Relaxed structures: MgCr2O4

In MgCr2O4, every Cr atom was replaced by Mn or Fe. Each began in the structure of MgCr2O4, and the atoms and the lattice relaxed within its symmetry.

MgMn2O4 (Cmc21), spin-polarized, unstable to distortion according to a learned potential, relaxed in PBE (Quantum ESPRESSO):
{"group": "Cmc2_1", "cell": {"a": 3.003, "b": 9.715, "c": 9.392}, "sites": [["Mg", "4a", 0, 0.3983, 0.2497], ["Mn", "4a", 0, 0.1335, 0.0676], ["Mn", "4a", 0, 0.1336, 0.4323], ["O", "4a", 0, 0.048, 0.25], ["O", "4a", 0, 0.2179, 0.8874], ["O", "4a", 0, 0.2181, 0.6126], ["O", "4a", 0, 0.4998, 0.0003]]}

MgFe2O4 (Cmcm), spin-polarized, relaxed in PBE (Quantum ESPRESSO) (doubtful):
{"group": "Cmcm", "cell": {"a": 2.9, "b": 9.694, "c": 9.84}, "sites": [["Fe", "8f", 0, 0.1305, 0.0771], ["Mg", "4c", 0, 0.3826, 0.25], ["O", "4b", 0, 0.5, 0], ["O", "4c", 0, 0.0369, 0.25], ["O", "8f", 0, 0.2265, 0.615]]}
